Relaxed structures: Fe3PtPd2

In Fe3PtPd2, every Pd atom was replaced by Mn, Co or Ni. Each began in the structure of Fe3PtPd2, and the atoms and the lattice relaxed within its symmetry.

Fe3PtPd2 (Cmmm), spin-polarized, relaxed in r2SCAN:
{"group": "Cmmm", "cell": {"a": 3.849, "b": 11.532, "c": 3.722}, "sites": [["Fe", "2a", 0, 0, 0], ["Fe", "4i", 0, 0.3344, 0], ["Pd", "4j", 0, 0.1678, 0.5], ["Pt", "2c", 0, 0.5, 0.5]]}

Fe3PtPd2 (Cmmm), spin-polarized, relaxed in HSE06 (doubtful: it relaxed to a cell whose proportions differ from the given one's by over 8%):
{"group": "Cmmm", "cell": {"a": 3.93, "b": 12.045, "c": 3.64}, "sites": [["Fe", "2a", 0, 0, 0], ["Fe", "4i", 0, 0.3343, 0], ["Pd", "4j", 0, 0.1667, 0.5], ["Pt", "2c", 0, 0.5, 0.5]]}

Fe3PtNi2 (Cmmm), spin-polarized, relaxed in r2SCAN:
{"group": "Cmmm", "cell": {"a": 3.669, "b": 10.848, "c": 3.654}, "sites": [["Fe", "2a", 0, 0, 0], ["Fe", "4i", 0, 0.3275, 0], ["Ni", "4j", 0, 0.1706, 0.5], ["Pt", "2c", 0, 0.5, 0.5]]}

Fe3PtNi2 (Cmmm), spin-polarized, relaxed in HSE06:
{"group": "Cmmm", "cell": {"a": 3.694, "b": 11.227, "c": 3.635}, "sites": [["Fe", "2a", 0, 0, 0], ["Fe", "4i", 0, 0.3268, 0], ["Ni", "4j", 0, 0.169, 0.5], ["Pt", "2c", 0, 0.5, 0.5]]}

Fe3PtMn2 (Cmmm), held on the lattice of Fe3PtPd2, spin-polarized, relaxed in PBEsol:
{"group": "Cmmm", "cell": {"a": 3.786, "b": 11.343, "c": 3.707}, "sites": [["Fe", "2a", 0, 0, 0], ["Fe", "4i", 0, 0.3263, 0], ["Mn", "4j", 0, 0.1658, 0.5], ["Pt", "2c", 0, 0.5, 0.5]]}

Fe3PtMn2 (Cmmm), held on the lattice of Fe3PtPd2, spin-polarized, relaxed in r2SCAN:
{"group": "Cmmm", "cell": {"a": 3.848, "b": 11.533, "c": 3.722}, "sites": [["Fe", "2a", 0, 0, 0], ["Fe", "4i", 0, 0.3274, 0], ["Mn", "4j", 0, 0.1643, 0.5], ["Pt", "2c", 0, 0.5, 0.5]]}
